Computed properties of Mg7S3Se2Te2 (Imm2)

Mg7S3Se2Te2 was modelled from Cd7S3Se2Te2 (Imm2; itself made from CdSe by substitution) by replacing Cd by Mg.

How was it computed?
Quantum ESPRESSO relaxed the cell in PBE, with GBRV 1.5 ultrasoft PBE pseudopotentials, cutoffs of 45 Ry for the orbitals and 360 Ry for the density, and Gaussian smearing of 0.02 eV. A copy was also relaxed with the machine-learned potential SevenNet-l3i5.

Computing times, on virtual CPUs of a shared server
Method | k-points | One run
PBE (Quantum ESPRESSO) | 6×6×6 | 1.8 min on 16 CPUs
SevenNet-l3i5 | n/a | under 1 s on 1 CPU
One run is the wall time to compute the 14-atom cell from scratch, at fixed geometry with those k-points, plus any analysis of its bands, orbitals and charges, which differs between methods.

Spin-orbit coupling is left out of the properties listed below, though the crystal holds Te. The formation energy's elemental references include the S8 molecule.

Where are the atoms?
The crystal is orthorhombic (Imm2). Its primitive cell in fractional coordinates:
a, b, c = 4.249, 5.94, 15.433 Å; α, β, γ = 78.9°, 97.91°, 90°
S 0.936 0.3133 0.872
S 0.064 0.1853 0.128
S 0.5 0.7474 0
Se 0.7875 0.4632 0.5751
Se 0.2125 0.0383 0.4249
Mg 0 0.9781 0
Mg 0.4371 0.54 0.8741
Mg 0.8641 0.1784 0.7283
Mg 0.2821 0.7142 0.5643
Mg 0.7179 0.2784 0.4357
Mg 0.1359 0.9067 0.2717
Mg 0.5629 0.4141 0.1259
Te 0.361 0.8853 0.722
Te 0.639 0.6073 0.278

What is known of its stability?
At 0 K, SevenNet-l3i5 finds no imaginary vibration in a supercell of 56 atoms.

What does the calculation predict?
Property | Method and value
Band gap (eV) | PBE gives 1.86
Formation energy (eV/atom) | PBE gives −1.193, SevenNet-l3i5 gives −1.190
Volume per atom (Å³) | PBE gives 27.04, SevenNet-l3i5 gives 27.02
Bulk modulus (GPa) | SevenNet-l3i5 gives 43

In PBE the gap is direct; the valence edge is mainly Te p. Local-orbital PBE in the program CP2K has no result, as it failed a test of convergence.